Trigonal TaNbMo2C3 from first principles

This crystal was derived from TaNbW2C3 (R3m; itself made from Ta4C3 by substitution) by replacing W by Mo.

How was it computed?
Structure relaxed by r2SCAN in a DFT program. Relaxed separately: the hybrid HSE06.

Computing times, on virtual CPUs of a shared AMD EPYC server
Method | k-points | One run
r2SCAN | 14×14×14 | 3 min on 1 CPU
r2SCAN+SOC | 14×14×14 | 3.5 min on 16 CPUs
HSE06 | 11×11×11 | 2.2 min on 12 CPUs
One run is the wall time to compute the 7-atom cell from scratch, at fixed geometry with those k-points, plus any analysis of its bands, orbitals and charges, which differs between methods.

The formation energy's elemental references include diamond-cubic C. The resistivity is only the part that phonons cause in a perfect, ordered crystal, by the Boltzmann equation with harmonic phonons and no thermal expansion. In tests, half of 74 compounds measured 1.1 to 2 times r2SCAN's value, or 1.2 to 2.1 times PBEsol's, in part from their defects. A quarter measured more, carbides often several times as much, and a few about a third less than was computed. Spin-orbit coupling is left out, and can matter with Ta: in tests with Ta, W, Re, Ir and Pt, leaving it out put the resistivity 4 to 36% low. With a mean free path under about 3 nm a real metal's resistivity begins to saturate. That is left out, and may be why PBEsol puts titanium's and vanadium's about 25% high. Vanadium's is 60% high in r2SCAN, which makes its coupling too strong. The mean over directions is the inverse of the mean conductivity, and is near a polycrystal's value. HSE06 tends to make a metal's bands too wide and its moments too large, so a GGA is often nearer to measurement.

What does the calculation predict?
Formation energy (eV/atom): r2SCAN gives −0.292, HSE06 gives −0.274
Volume per atom (Å³): r2SCAN gives 11.84, HSE06 gives 11.64
Resistivity from phonons at 300 K (mean over directions), in μΩ cm: r2SCAN gives 62.9

It has no band gap in r2SCAN. It has none in HSE06 either. PBEsol in a DFT program disagrees on the resistivity from phonons at 300 K (mean over directions), giving 46.5 μΩ cm.

What is known of its stability?
At 0 K, r2SCAN finds no imaginary vibration in a supercell of 875 atoms.

Where are the atoms?
The crystal is trigonal (R3m). Its primitive cell in JSON:
{"lattice_angstrom": [[1.5453, 2.6765, 0.0], [-1.5453, 2.6765, 0.0], [0.0, -1.7844, 10.0173]], "species": ["C", "C", "C", "Nb", "Ta", "Mo", "Mo"], "fractional": [[0.4964, 0.4964, 0.4892], [0.0057, 0.0057, 0.0171], [0.9142, 0.9142, 0.7428], [0.791, 0.791, 0.3731], [0.6271, 0.6271, 0.8813], [0.3752, 0.3752, 0.1255], [0.2054, 0.2054, 0.6161]]}